Relaxed structures: Fe4GaAl5

In Fe4GaAl5, one Ga atom in 4 was replaced by Li, Zn or In. All runs used one cell of 40 atoms, in which the atoms and the lattice relaxed.

Fe4GaAl5 (P4/mmm), spin-polarized, relaxed in PBEsol:
{"group": "P4/mmm", "cell": {"a": 2.915, "c": 14.414}, "sites": [["Al", "1d", 0.5, 0.5, 0.5], ["Al", "2h", 0.5, 0.5, 0.1237], ["Al", "2h", 0.5, 0.5, 0.3076], ["Fe", "2g", 0, 0, 0.2074], ["Fe", "2g", 0, 0, 0.4049], ["Ga", "1a", 0, 0, 0]]}

Fe4GaAl5 (P4/mmm), spin-polarized, relaxed in r2SCAN (doubtful):
{"group": "P4/mmm", "cell": {"a": 3.014, "c": 13.835}, "sites": [["Al", "1d", 0.5, 0.5, 0.5], ["Al", "2h", 0.5, 0.5, 0.1167], ["Al", "2h", 0.5, 0.5, 0.3041], ["Fe", "2g", 0, 0, 0.2021], ["Fe", "2g", 0, 0, 0.4081], ["Ga", "1a", 0, 0, 0]]}

Li substituting for Ga in Fe4GaAl5 (P4/mmm), 1 in 4, spin-polarized, relaxed in PBEsol:
{"group": "I4/mmm", "cell": {"a": 5.773, "c": 29.4}, "sites": [["Al", "8f", 0.25, 0.25, 0.25], ["Al", "16m", 0.2467, 0.2467, 0.0629], ["Al", "16m", 0.2485, 0.2485, 0.3455], ["Fe", "4e", 0, 0, 0.1064], ["Fe", "4e", 0, 0, 0.2026], ["Fe", "4e", 0, 0, 0.297], ["Fe", "4e", 0, 0, 0.3958], ["Fe", "8g", 0, 0.5, 0.1062], ["Fe", "8g", 0, 0.5, 0.2028], ["Ga", "2b", 0, 0, 0.5], ["Ga", "4c", 0, 0.5, 0], ["Li", "2a", 0, 0, 0]]}

Li substituting for Ga in Fe4GaAl5 (P4/mmm), 1 in 4, spin-polarized, relaxed in r2SCAN (doubtful):
{"group": "I4/mmm", "cell": {"a": 5.982, "c": 28.56}, "sites": [["Al", "8f", 0.25, 0.25, 0.25], ["Al", "16m", 0.237, 0.237, 0.3475], ["Al", "16m", 0.2415, 0.2415, 0.0591], ["Fe", "4e", 0, 0, 0.1073], ["Fe", "4e", 0, 0, 0.1974], ["Fe", "4e", 0, 0, 0.2957], ["Fe", "4e", 0, 0, 0.4029], ["Fe", "8g", 0, 0.5, 0.1038], ["Fe", "8g", 0, 0.5, 0.2044], ["Ga", "2b", 0, 0, 0.5], ["Ga", "4c", 0, 0.5, 0], ["Li", "2a", 0, 0, 0]]}

Zn substituting for Ga in Fe4GaAl5 (P4/mmm), 1 in 4, spin-polarized, relaxed in PBEsol:
{"group": "I4/mmm", "cell": {"a": 5.808, "c": 28.963}, "sites": [["Al", "8f", 0.25, 0.25, 0.25], ["Al", "16m", 0.2479, 0.2479, 0.0619], ["Al", "16m", 0.2489, 0.2489, 0.3462], ["Fe", "4e", 0, 0, 0.1047], ["Fe", "4e", 0, 0, 0.2023], ["Fe", "4e", 0, 0, 0.2974], ["Fe", "4e", 0, 0, 0.3967], ["Fe", "8g", 0, 0.5, 0.1043], ["Fe", "8g", 0, 0.5, 0.2024], ["Ga", "2b", 0, 0, 0.5], ["Ga", "4c", 0, 0.5, 0], ["Zn", "2a", 0, 0, 0]]}

Zn substituting for Ga in Fe4GaAl5 (P4/mmm), 1 in 4, spin-polarized, relaxed in r2SCAN (doubtful):
{"group": "I4/mmm", "cell": {"a": 6.017, "c": 28.222}, "sites": [["Al", "8f", 0.25, 0.25, 0.25], ["Al", "16m", 0.237, 0.237, 0.348], ["Al", "16m", 0.2439, 0.2439, 0.058], ["Fe", "4e", 0, 0, 0.1054], ["Fe", "4e", 0, 0, 0.1969], ["Fe", "4e", 0, 0, 0.2959], ["Fe", "4e", 0, 0, 0.4032], ["Fe", "8g", 0, 0.5, 0.1022], ["Fe", "8g", 0, 0.5, 0.2043], ["Ga", "2b", 0, 0, 0.5], ["Ga", "4c", 0, 0.5, 0], ["Zn", "2a", 0, 0, 0]]}

In substituting for Ga in Fe4GaAl5 (P4/mmm), 1 in 4, spin-polarized, relaxed in PBEsol:
{"group": "I4/mmm", "cell": {"a": 5.754, "c": 30.555}, "sites": [["Al", "8f", 0.25, 0.25, 0.25], ["Al", "16m", 0.2464, 0.2464, 0.4309], ["Al", "16m", 0.2474, 0.2474, 0.1578], ["Fe", "4e", 0, 0, 0.1093], ["Fe", "4e", 0, 0, 0.2048], ["Fe", "4e", 0, 0, 0.296], ["Fe", "4e", 0, 0, 0.388], ["Fe", "8g", 0, 0.5, 0.1108], ["Fe", "8g", 0, 0.5, 0.2044], ["Ga", "2b", 0, 0, 0.5], ["Ga", "4c", 0, 0.5, 0], ["In", "2a", 0, 0, 0]]}

In substituting for Ga in Fe4GaAl5 (P4/mmm), 1 in 4, spin-polarized, relaxed in r2SCAN (doubtful):
{"group": "I4/mmm", "cell": {"a": 5.935, "c": 30.102}, "sites": [["Al", "8f", 0.25, 0.25, 0.25], ["Al", "16m", 0.2309, 0.2309, 0.1548], ["Al", "16m", 0.2372, 0.2372, 0.4341], ["Fe", "4e", 0, 0, 0.1005], ["Fe", "4e", 0, 0, 0.2063], ["Fe", "4e", 0, 0, 0.3013], ["Fe", "4e", 0, 0, 0.3801], ["Fe", "8g", 0, 0.5, 0.1065], ["Fe", "8g", 0, 0.5, 0.2037], ["Ga", "2b", 0, 0, 0.5], ["Ga", "4c", 0, 0.5, 0], ["In", "2a", 0, 0, 0]]}
